ZnTiO3 (R-3c)

This crystal was derived from HgTiO3 (R-3c) by replacing Hg by Zn.

Method
We optimised the atoms and lattice with plane-wave PBEsol in Quantum ESPRESSO, keeping the symmetry. We then ran the hybrid PBE0 (VASP) and mBJ (VASP) on the result. For comparison we relaxed it with the machine-learned potential SevenNet-0.

Computing times, on virtual CPUs of a shared server
Method | k-points | One run
PBEsol (Quantum ESPRESSO) | 6×6×6 | 3.3 min on 2 CPUs
mBJ (VASP) | 6×6×6 | not given
PBE0 (VASP) | 3×3×3 | not given
SevenNet-0 | n/a | under 1 s on 1 CPU
One run is the wall time to compute the 10-atom cell from scratch, at fixed geometry with those k-points, plus any analysis of its bands, orbitals and charges, which differs between methods.

A machine-learned potential finds that this structure, once disturbed, distorts and gains at least 29 meV per atom. The PBE0 k-mesh misses a band edge, which was reached by a step of 0.11 eV along the PBEsol bands.

Structure
The crystal is trigonal, R-3c (No. 167, hexagonal axes), with a = 5.115 Å, c = 13.471 Å. Its sites are O 18e (0, 0.6234, 1/4); Ti 6b (0, 0, 0); Zn 6a (0, 0, 1/4). Ti has 6 O at 1.96 Å; Zn has 3 O at 1.93 Å.

Properties
Property | Method and value
Band gap (eV) | PBEsol gives 2.41, PBE0 gives 4.78, mBJ gives 3.22
Formation energy (eV/atom) | PBEsol gives −2.422, SevenNet-0 gives −2.364
Volume per atom (Å³) | PBEsol gives 10.17, SevenNet-0 gives 10.59
Bulk modulus (GPa) | SevenNet-0 gives 201

In PBEsol the gap is indirect; the valence edge is mainly O p; the conduction edge is mainly Ti d.

Experiment
A sample of this composition has been made, with a cell that fits R-3 (Kito et al., 2006).

Stability
At 0 K, SevenNet-0 finds it unstable, with imaginary vibration at the zone centre (down to 154i cm⁻¹).